Relaxed structures: TiRhCoSn

In TiRhCoSn, one Sn atom in 8 was replaced by Zn, Ga or In. All runs used one cell of 32 atoms, in which the atoms and the lattice relaxed.

TiRhCoSn (F-43m), spin-polarized, not the ground state, relaxed in r2SCAN:
{"group": "F-43m", "cell": {"a": 6.216}, "sites": [["Co", "4d", 0.25, 0.25, 0.75], ["Rh", "4c", 0.25, 0.25, 0.25], ["Sn", "4b", 0, 0, 0.5], ["Ti", "4a", 0, 0, 0]]}

TiRhCoSn (F-43m), spin-polarized, not the ground state, relaxed in r2SCAN+rVV10:
{"group": "F-43m", "cell": {"a": 6.196}, "sites": [["Co", "4d", 0.25, 0.25, 0.75], ["Rh", "4c", 0.25, 0.25, 0.25], ["Sn", "4b", 0, 0, 0.5], ["Ti", "4a", 0, 0, 0]]}

Zn substituting for Sn in TiRhCoSn (F-43m), 1 in 8, spin-polarized, not the ground state, relaxed in r2SCAN:
{"group": "F-43m", "cell": {"a": 12.37}, "sites": [["Co", "16e", 0.1253, 0.1253, 0.1253], ["Co", "16e", 0.1282, 0.1282, 0.6282], ["Rh", "16e", 0.1248, 0.1248, 0.3752], ["Rh", "16e", 0.1267, 0.1267, 0.8733], ["Sn", "4c", 0.25, 0.25, 0.25], ["Sn", "24f", 0, 0, 0.2499], ["Ti", "4a", 0, 0, 0], ["Ti", "4b", 0, 0, 0.5], ["Ti", "24g", 0.0037, 0.25, 0.75], ["Zn", "4d", 0.25, 0.25, 0.75]]}

Zn substituting for Sn in TiRhCoSn (F-43m), 1 in 8, spin-polarized, not the ground state, relaxed in PBEsol:
{"group": "F-43m", "cell": {"a": 12.264}, "sites": [["Co", "16e", 0.1252, 0.1252, 0.1252], ["Co", "16e", 0.128, 0.128, 0.628], ["Rh", "16e", 0.1248, 0.1248, 0.3752], ["Rh", "16e", 0.1274, 0.1274, 0.8726], ["Sn", "4c", 0.25, 0.25, 0.25], ["Sn", "24f", 0, 0, 0.2496], ["Ti", "4a", 0, 0, 0], ["Ti", "4b", 0, 0, 0.5], ["Ti", "24g", 0.0039, 0.25, 0.75], ["Zn", "4d", 0.25, 0.25, 0.75]]}

Zn substituting for Sn in TiRhCoSn (F-43m), 1 in 8, spin-polarized, not the ground state, relaxed in r2SCAN+rVV10:
{"group": "F-43m", "cell": {"a": 12.329}, "sites": [["Co", "16e", 0.1253, 0.1253, 0.1253], ["Co", "16e", 0.1281, 0.1281, 0.6281], ["Rh", "16e", 0.1248, 0.1248, 0.3752], ["Rh", "16e", 0.1267, 0.1267, 0.8733], ["Sn", "4c", 0.25, 0.25, 0.25], ["Sn", "24f", 0, 0, 0.2499], ["Ti", "4a", 0, 0, 0], ["Ti", "4b", 0, 0, 0.5], ["Ti", "24g", 0.0036, 0.25, 0.75], ["Zn", "4d", 0.25, 0.25, 0.75]]}

Ga substituting for Sn in TiRhCoSn (F-43m), 1 in 8, spin-polarized, not the ground state, relaxed in r2SCAN:
{"group": "F-43m", "cell": {"a": 12.376}, "sites": [["Co", "16e", 0.1249, 0.1249, 0.1249], ["Co", "16e", 0.1283, 0.1283, 0.6283], ["Ga", "4d", 0.25, 0.25, 0.75], ["Rh", "16e", 0.1246, 0.1246, 0.3754], ["Rh", "16e", 0.1275, 0.1275, 0.8725], ["Sn", "4c", 0.25, 0.25, 0.25], ["Sn", "24f", 0, 0, 0.2497], ["Ti", "4a", 0, 0, 0], ["Ti", "4b", 0, 0, 0.5], ["Ti", "24g", 0.0027, 0.25, 0.75]]}

Ga substituting for Sn in TiRhCoSn (F-43m), 1 in 8, spin-polarized, not the ground state, relaxed in PBEsol:
{"group": "F-43m", "cell": {"a": 12.271}, "sites": [["Co", "16e", 0.1248, 0.1248, 0.1248], ["Co", "16e", 0.1285, 0.1285, 0.6285], ["Ga", "4d", 0.25, 0.25, 0.75], ["Rh", "16e", 0.1246, 0.1246, 0.3754], ["Rh", "16e", 0.1282, 0.1282, 0.8718], ["Sn", "4c", 0.25, 0.25, 0.25], ["Sn", "24f", 0, 0, 0.2494], ["Ti", "4a", 0, 0, 0], ["Ti", "4b", 0, 0, 0.5], ["Ti", "24g", 0.0026, 0.25, 0.75]]}

Ga substituting for Sn in TiRhCoSn (F-43m), 1 in 8, spin-polarized, not the ground state, relaxed in r2SCAN+rVV10:
{"group": "F-43m", "cell": {"a": 12.336}, "sites": [["Co", "16e", 0.1249, 0.1249, 0.1249], ["Co", "16e", 0.1283, 0.1283, 0.6283], ["Ga", "4d", 0.25, 0.25, 0.75], ["Rh", "16e", 0.1246, 0.1246, 0.3754], ["Rh", "16e", 0.1275, 0.1275, 0.8725], ["Sn", "4c", 0.25, 0.25, 0.25], ["Sn", "24f", 0, 0, 0.2497], ["Ti", "4a", 0, 0, 0], ["Ti", "4b", 0, 0, 0.5], ["Ti", "24g", 0.0026, 0.25, 0.75]]}

In substituting for Sn in TiRhCoSn (F-43m), 1 in 8, spin-polarized, not the ground state, relaxed in r2SCAN:
{"group": "F-43m", "cell": {"a": 12.428}, "sites": [["Co", "16e", 0.1246, 0.1246, 0.6246], ["Co", "16e", 0.1253, 0.1253, 0.1253], ["In", "4d", 0.25, 0.25, 0.75], ["Rh", "16e", 0.1239, 0.1239, 0.8761], ["Rh", "16e", 0.1251, 0.1251, 0.3749], ["Sn", "4c", 0.25, 0.25, 0.25], ["Sn", "24f", 0, 0, 0.2502], ["Ti", "4a", 0, 0, 0], ["Ti", "4b", 0, 0, 0.5], ["Ti", "24g", 0.0009, 0.25, 0.75]]}

In substituting for Sn in TiRhCoSn (F-43m), 1 in 8, spin-polarized, not the ground state, relaxed in PBEsol:
{"group": "F-43m", "cell": {"a": 12.323}, "sites": [["Co", "16e", 0.1243, 0.1243, 0.6243], ["Co", "16e", 0.1253, 0.1253, 0.1253], ["In", "4d", 0.25, 0.25, 0.75], ["Rh", "16e", 0.1241, 0.1241, 0.8759], ["Rh", "16e", 0.1252, 0.1252, 0.3748], ["Sn", "4c", 0.25, 0.25, 0.25], ["Sn", "24f", 0, 0, 0.2502], ["Ti", "4a", 0, 0, 0], ["Ti", "4b", 0, 0, 0.5], ["Ti", "24g", 0.001, 0.25, 0.75]]}

In substituting for Sn in TiRhCoSn (F-43m), 1 in 8, spin-polarized, not the ground state, relaxed in r2SCAN+rVV10:
{"group": "F-43m", "cell": {"a": 12.387}, "sites": [["Co", "16e", 0.1247, 0.1247, 0.6247], ["Co", "16e", 0.1252, 0.1252, 0.1252], ["In", "4d", 0.25, 0.25, 0.75], ["Rh", "16e", 0.124, 0.124, 0.876], ["Rh", "16e", 0.1251, 0.1251, 0.3749], ["Sn", "4c", 0.25, 0.25, 0.25], ["Sn", "24f", 0, 0, 0.2501], ["Ti", "4a", 0, 0, 0], ["Ti", "4b", 0, 0, 0.5], ["Ti", "24g", 0.0009, 0.25, 0.75]]}
